Relaxed structures: GaN

The amount of Si in GaN was varied, by putting it in place of one Ga atom in cells of 36, 16 and 8 atoms. In each cell the atoms and the lattice relaxed.

Si substituting for Ga in GaN (P63mc), 5.56% Si, relaxed in PBEsol (VASP):
{"group": "R3m", "cell": {"a": 9.536, "c": 15.579}, "sites": [["Ga", "3a", 0, 0, 0.0564], ["Ga", "3a", 0, 0, 0.3883], ["Ga", "9b", 0.2199, 0.1099, 0.8888], ["Ga", "9b", 0.2219, 0.111, 0.2223], ["Ga", "9b", 0.2221, 0.4442, 0.2237], ["Ga", "18c", 0.0014, 0.3338, 0.7219], ["N", "3a", 0, 0, 0.2634], ["N", "3a", 0, 0, 0.6076], ["N", "3a", 0, 0, 0.9313], ["N", "9b", 0.2044, 0.1022, 0.7602], ["N", "9b", 0.2211, 0.1105, 0.4315], ["N", "9b", 0.2221, 0.4442, 0.7639], ["N", "18c", 0.0011, 0.334, 0.5964], ["Si", "3a", 0, 0, 0.7224]]}

Si substituting for Ga in GaN (P63mc), 12.5% Si, relaxed in PBEsol (VASP):
16
Lattice="-1.5973 -2.7452 -5.1957 1.5787 2.7559 -5.1957 6.3435 0.005 0.0114" pbc="T T T"
N 4.75 -0.909 -8.442
N 1.572 -0.766 -8.406
Si 1.574 0.925 -7.804
Ga 4.742 0.917 -7.765
N 1.574 0.925 -6.005
N -0.015 -1.825 -5.86
N 3.163 -1.816 -5.808
N 4.742 0.919 -5.808
Ga 1.562 -0.909 -5.211
Ga 4.757 -0.913 -5.164
Ga 6.332 1.845 -5.2
Ga 3.157 1.852 -5.211
N 1.459 -0.984 -3.211
N 4.872 -0.979 -3.17
Ga 1.584 0.919 -2.6
Ga 4.762 0.93 -2.569

Si substituting for Ga in GaN (P63mc), 25% Si, relaxed in PBEsol (VASP):
8
Lattice="3.1652 0 0 -1.5826 2.7412 0 0 0 10.3025" pbc="T T T"
Ga 0 1.827 0.035
N 0 1.827 2.094
Si 1.583 0.914 2.591
N 1.583 0.914 4.363
Ga 0 1.827 5.102
N 0 1.827 7.039
Ga 1.583 0.914 7.716
N 1.583 0.914 9.694
